Relaxed structures: Hf3ZrO8

Biaxial strain was applied to Hf3ZrO8 in the (001) plane. Positive strain is tensile. The atoms and the rest of the lattice relaxed, so that the only stress is the imposed one.

Hf3ZrO8 (P-4m2), -1% biaxial strain in the (001) plane, relaxed in r2SCAN (VASP):
{"group": "P-4m2", "cell": {"a": 3.536, "c": 10.421}, "sites": [["Hf", "1a", 0, 0, 0], ["Hf", "2f", 0.5, 0.5, 0.2489], ["O", "2g", 0, 0.5, 0.0985], ["O", "2g", 0, 0.5, 0.3474], ["O", "2g", 0, 0.5, 0.601], ["O", "2g", 0, 0.5, 0.8495], ["Zr", "1d", 0, 0, 0.5]]}

Hf3ZrO8 (P-4m2), -1% biaxial strain in the (001) plane, relaxed in PBEsol (VASP):
{"group": "P-4m2", "cell": {"a": 3.525, "c": 10.332}, "sites": [["Hf", "1a", 0, 0, 0], ["Hf", "2f", 0.5, 0.5, 0.2491], ["O", "2g", 0, 0.5, 0.1013], ["O", "2g", 0, 0.5, 0.3503], ["O", "2g", 0, 0.5, 0.6034], ["O", "2g", 0, 0.5, 0.8522], ["Zr", "1d", 0, 0, 0.5]]}

Hf3ZrO8 (P-4m2), -2% biaxial strain in the (001) plane, relaxed in r2SCAN (VASP):
{"group": "P-4m2", "cell": {"a": 3.5, "c": 10.474}, "sites": [["Hf", "1a", 0, 0, 0], ["Hf", "2f", 0.5, 0.5, 0.2489], ["O", "2g", 0, 0.5, 0.0989], ["O", "2g", 0, 0.5, 0.3478], ["O", "2g", 0, 0.5, 0.6014], ["O", "2g", 0, 0.5, 0.85], ["Zr", "1d", 0, 0, 0.5]]}

Hf3ZrO8 (P-4m2), -2% biaxial strain in the (001) plane, relaxed in PBEsol (VASP):
{"group": "P-4m2", "cell": {"a": 3.489, "c": 10.384}, "sites": [["Hf", "1a", 0, 0, 0], ["Hf", "2f", 0.5, 0.5, 0.2491], ["O", "2g", 0, 0.5, 0.1018], ["O", "2g", 0, 0.5, 0.3507], ["O", "2g", 0, 0.5, 0.6039], ["O", "2g", 0, 0.5, 0.8527], ["Zr", "1d", 0, 0, 0.5]]}

Hf3ZrO8 (P-4m2), -3% biaxial strain in the (001) plane, relaxed in r2SCAN (VASP):
{"group": "P-4m2", "cell": {"a": 3.464, "c": 10.536}, "sites": [["Hf", "1a", 0, 0, 0], ["Hf", "2f", 0.5, 0.5, 0.2489], ["O", "2g", 0, 0.5, 0.0992], ["O", "2g", 0, 0.5, 0.348], ["O", "2g", 0, 0.5, 0.6017], ["O", "2g", 0, 0.5, 0.8503], ["Zr", "1d", 0, 0, 0.5]]}

Hf3ZrO8 (P-4m2), -3% biaxial strain in the (001) plane, relaxed in PBEsol (VASP):
{"group": "P-4m2", "cell": {"a": 3.454, "c": 10.444}, "sites": [["Hf", "1a", 0, 0, 0], ["Hf", "2f", 0.5, 0.5, 0.2491], ["O", "2g", 0, 0.5, 0.1021], ["O", "2g", 0, 0.5, 0.351], ["O", "2g", 0, 0.5, 0.6042], ["O", "2g", 0, 0.5, 0.853], ["Zr", "1d", 0, 0, 0.5]]}

Hf3ZrO8 (P-4m2), -3% biaxial strain in the (001) plane, other dimensions held, relaxed in r2SCAN (VASP):
{"group": "P-4m2", "cell": {"a": 3.464, "c": 10.374}, "sites": [["Hf", "1a", 0, 0, 0], ["Hf", "2f", 0.5, 0.5, 0.2489], ["O", "2g", 0, 0.5, 0.1017], ["O", "2g", 0, 0.5, 0.3506], ["O", "2g", 0, 0.5, 0.6043], ["O", "2g", 0, 0.5, 0.8528], ["Zr", "1d", 0, 0, 0.5]]}

Hf3ZrO8 (P-4m2), -3% biaxial strain in the (001) plane, other dimensions held, relaxed in PBEsol (VASP):
{"group": "P-4m2", "cell": {"a": 3.454, "c": 10.285}, "sites": [["Hf", "1a", 0, 0, 0], ["Hf", "2f", 0.5, 0.5, 0.2491], ["O", "2g", 0, 0.5, 0.1047], ["O", "2g", 0, 0.5, 0.3537], ["O", "2g", 0, 0.5, 0.6068], ["O", "2g", 0, 0.5, 0.8556], ["Zr", "1d", 0, 0, 0.5]]}
